Relaxed structures: GeSi12C

In GeSi12C, one Ge atom in 4 was replaced by P, Ga or In. All runs used one cell of 56 atoms, in which the atoms and the lattice relaxed.

P substituting for Ge in GeSi12C (R3m), 1 in 4, relaxed in r2SCAN:
{"group": "R3m", "cell": {"a": 7.522, "c": 64.604}, "sites": [["C", "3a", 0, 0, 0.5727], ["C", "9b", 0.0017, 0.5009, 0.5724], ["Ge", "9b", 0.1683, 0.3366, 0.7988], ["P", "3a", 0, 0, 0.4659], ["Si", "3a", 0, 0, 0.0344], ["Si", "3a", 0, 0, 0.1462], ["Si", "3a", 0, 0, 0.1824], ["Si", "3a", 0, 0, 0.2815], ["Si", "3a", 0, 0, 0.3179], ["Si", "3a", 0, 0, 0.4295], ["Si", "3a", 0, 0, 0.6022], ["Si", "3a", 0, 0, 0.7129], ["Si", "3a", 0, 0, 0.7493], ["Si", "3a", 0, 0, 0.8606], ["Si", "3a", 0, 0, 0.8974], ["Si", "3a", 0, 0, 0.9978], ["Si", "9b", 0.0001, 0.5001, 0.0337], ["Si", "9b", 0.0003, 0.5001, 0.8616], ["Si", "9b", 0.0004, 0.5002, 0.9973], ["Si", "9b", 0.0006, 0.5003, 0.4286], ["Si", "9b", 0.0007, 0.5003, 0.602], ["Si", "9b", 0.0023, 0.5012, 0.1457], ["Si", "9b", 0.0036, 0.5018, 0.1821], ["Si", "9b", 0.1669, 0.3338, 0.6151], ["Si", "9b", 0.167, 0.334, 0.0831], ["Si", "9b", 0.1671, 0.3341, 0.6515], ["Si", "9b", 0.1674, 0.3349, 0.2312], ["Si", "9b", 0.1679, 0.3358, 0.0466]]}

P substituting for Ge in GeSi12C (R3m), 1 in 4, relaxed in PBEsol:
{"group": "R3m", "cell": {"a": 7.496, "c": 64.547}, "sites": [["C", "3a", 0, 0, 0.9274], ["C", "9b", 0.1676, 0.3352, 0.2611], ["Ge", "9b", 0.0036, 0.5018, 0.0346], ["P", "3a", 0, 0, 0.034], ["Si", "3a", 0, 0, 0.0703], ["Si", "3a", 0, 0, 0.1823], ["Si", "3a", 0, 0, 0.2186], ["Si", "3a", 0, 0, 0.3174], ["Si", "3a", 0, 0, 0.3536], ["Si", "3a", 0, 0, 0.4656], ["Si", "3a", 0, 0, 0.5022], ["Si", "3a", 0, 0, 0.6025], ["Si", "3a", 0, 0, 0.6393], ["Si", "3a", 0, 0, 0.7508], ["Si", "3a", 0, 0, 0.7871], ["Si", "3a", 0, 0, 0.8978], ["Si", "9b", 0.0007, 0.5003, 0.2183], ["Si", "9b", 0.0011, 0.5005, 0.7503], ["Si", "9b", 0.0011, 0.5005, 0.182], ["Si", "9b", 0.0016, 0.5008, 0.6019], ["Si", "9b", 0.0029, 0.5014, 0.7867], ["Si", "9b", 0.1667, 0.3335, 0.7998], ["Si", "9b", 0.1668, 0.3336, 0.9715], ["Si", "9b", 0.1669, 0.3338, 0.8361], ["Si", "9b", 0.167, 0.3339, 0.4047], ["Si", "9b", 0.1671, 0.3342, 0.2315], ["Si", "9b", 0.168, 0.336, 0.6875], ["Si", "9b", 0.1687, 0.3373, 0.6512]]}

Ga substituting for Ge in GeSi12C (R3m), 1 in 4, relaxed in r2SCAN:
{"group": "R3m", "cell": {"a": 7.519, "c": 65.007}, "sites": [["C", "3a", 0, 0, 0.4273], ["C", "9b", 0.001, 0.5005, 0.4272], ["Ga", "3a", 0, 0, 0.5351], ["Ge", "9b", 0.1678, 0.3355, 0.8676], ["Si", "3a", 0, 0, 0.0027], ["Si", "3a", 0, 0, 0.1025], ["Si", "3a", 0, 0, 0.1383], ["Si", "3a", 0, 0, 0.2504], ["Si", "3a", 0, 0, 0.2867], ["Si", "3a", 0, 0, 0.398], ["Si", "3a", 0, 0, 0.5715], ["Si", "3a", 0, 0, 0.6817], ["Si", "3a", 0, 0, 0.7178], ["Si", "3a", 0, 0, 0.8181], ["Si", "3a", 0, 0, 0.8543], ["Si", "3a", 0, 0, 0.9666], ["Si", "9b", 0, 0.5, 0.1387], ["Si", "9b", 0.0001, 0.5, 0.9662], ["Si", "9b", 0.0003, 0.5001, 0.0024], ["Si", "9b", 0.0004, 0.5002, 0.2507], ["Si", "9b", 0.0004, 0.5002, 0.3978], ["Si", "9b", 0.0006, 0.5003, 0.5712], ["Si", "9b", 0.0015, 0.5007, 0.8179], ["Si", "9b", 0.1668, 0.3337, 0.0514], ["Si", "9b", 0.1669, 0.3338, 0.0152], ["Si", "9b", 0.1671, 0.3342, 0.436], ["Si", "9b", 0.1675, 0.3349, 0.6203], ["Si", "9b", 0.1684, 0.3368, 0.1872]]}

Ga substituting for Ge in GeSi12C (R3m), 1 in 4, relaxed in PBEsol:
{"group": "R3m", "cell": {"a": 7.495, "c": 64.971}, "sites": [["C", "3a", 0, 0, 0.4275], ["C", "9b", 0.001, 0.5005, 0.4273], ["Ga", "3a", 0, 0, 0.5353], ["Ge", "9b", 0.168, 0.3361, 0.8675], ["Si", "3a", 0, 0, 0.0028], ["Si", "3a", 0, 0, 0.1023], ["Si", "3a", 0, 0, 0.1381], ["Si", "3a", 0, 0, 0.2505], ["Si", "3a", 0, 0, 0.2867], ["Si", "3a", 0, 0, 0.3981], ["Si", "3a", 0, 0, 0.5716], ["Si", "3a", 0, 0, 0.6818], ["Si", "3a", 0, 0, 0.7179], ["Si", "3a", 0, 0, 0.818], ["Si", "3a", 0, 0, 0.8541], ["Si", "3a", 0, 0, 0.9668], ["Si", "9b", 0, 0.5, 0.2508], ["Si", "9b", 0.0001, 0.5, 0.9662], ["Si", "9b", 0.0003, 0.5001, 0.0024], ["Si", "9b", 0.0005, 0.5002, 0.3979], ["Si", "9b", 0.0006, 0.5003, 0.5711], ["Si", "9b", 0.0014, 0.5007, 0.8178], ["Si", "9b", 0.1667, 0.3334, 0.4719], ["Si", "9b", 0.1669, 0.3338, 0.0514], ["Si", "9b", 0.167, 0.3341, 0.0154], ["Si", "9b", 0.1671, 0.3343, 0.4358], ["Si", "9b", 0.1676, 0.3353, 0.6203], ["Si", "9b", 0.169, 0.3379, 0.1871]]}

In substituting for Ge in GeSi12C (R3m), 1 in 4, relaxed in r2SCAN:
{"group": "R3m", "cell": {"a": 7.536, "c": 65.254}, "sites": [["C", "3a", 0, 0, 0.4272], ["C", "9b", 0.0021, 0.5011, 0.4268], ["Ge", "9b", 0.1667, 0.3335, 0.8677], ["In", "3a", 0, 0, 0.5361], ["Si", "3a", 0, 0, 0.0034], ["Si", "3a", 0, 0, 0.1017], ["Si", "3a", 0, 0, 0.1372], ["Si", "3a", 0, 0, 0.2507], ["Si", "3a", 0, 0, 0.2869], ["Si", "3a", 0, 0, 0.3979], ["Si", "3a", 0, 0, 0.5744], ["Si", "3a", 0, 0, 0.6816], ["Si", "3a", 0, 0, 0.7176], ["Si", "3a", 0, 0, 0.8179], ["Si", "3a", 0, 0, 0.854], ["Si", "3a", 0, 0, 0.9676], ["Si", "9b", 0.0001, 0.5, 0.5714], ["Si", "9b", 0.0004, 0.5002, 0.9663], ["Si", "9b", 0.0006, 0.5003, 0.0025], ["Si", "9b", 0.001, 0.5005, 0.3975], ["Si", "9b", 0.0035, 0.5018, 0.8171], ["Si", "9b", 0.0122, 0.5061, 0.8528], ["Si", "9b", 0.1671, 0.3343, 0.0514], ["Si", "9b", 0.1672, 0.3343, 0.4717], ["Si", "9b", 0.1674, 0.3348, 0.0154], ["Si", "9b", 0.1676, 0.3352, 0.4356], ["Si", "9b", 0.1688, 0.3376, 0.5849], ["Si", "9b", 0.1689, 0.3377, 0.6209]]}

In substituting for Ge in GeSi12C (R3m), 1 in 4, relaxed in PBEsol:
{"group": "R3m", "cell": {"a": 7.51, "c": 65.205}, "sites": [["C", "3a", 0, 0, 0.5726], ["C", "9b", 0.1684, 0.3368, 0.9064], ["Ge", "9b", 0.0004, 0.5002, 0.4657], ["In", "3a", 0, 0, 0.4636], ["Si", "3a", 0, 0, 0.0321], ["Si", "3a", 0, 0, 0.1461], ["Si", "3a", 0, 0, 0.1822], ["Si", "3a", 0, 0, 0.2824], ["Si", "3a", 0, 0, 0.3184], ["Si", "3a", 0, 0, 0.4254], ["Si", "3a", 0, 0, 0.6019], ["Si", "3a", 0, 0, 0.7131], ["Si", "3a", 0, 0, 0.7493], ["Si", "3a", 0, 0, 0.863], ["Si", "3a", 0, 0, 0.8986], ["Si", "3a", 0, 0, 0.9964], ["Si", "9b", 0.0001, 0.5, 0.4287], ["Si", "9b", 0.0012, 0.5006, 0.2818], ["Si", "9b", 0.0013, 0.5007, 0.8619], ["Si", "9b", 0.0019, 0.501, 0.3178], ["Si", "9b", 0.003, 0.5015, 0.8979], ["Si", "9b", 0.0051, 0.5025, 0.7124], ["Si", "9b", 0.0053, 0.5026, 0.7484], ["Si", "9b", 0.1668, 0.3337, 0.367], ["Si", "9b", 0.167, 0.334, 0.3309], ["Si", "9b", 0.1673, 0.3346, 0.9357], ["Si", "9b", 0.1684, 0.3367, 0.5164], ["Si", "9b", 0.1721, 0.3442, 0.4807]]}
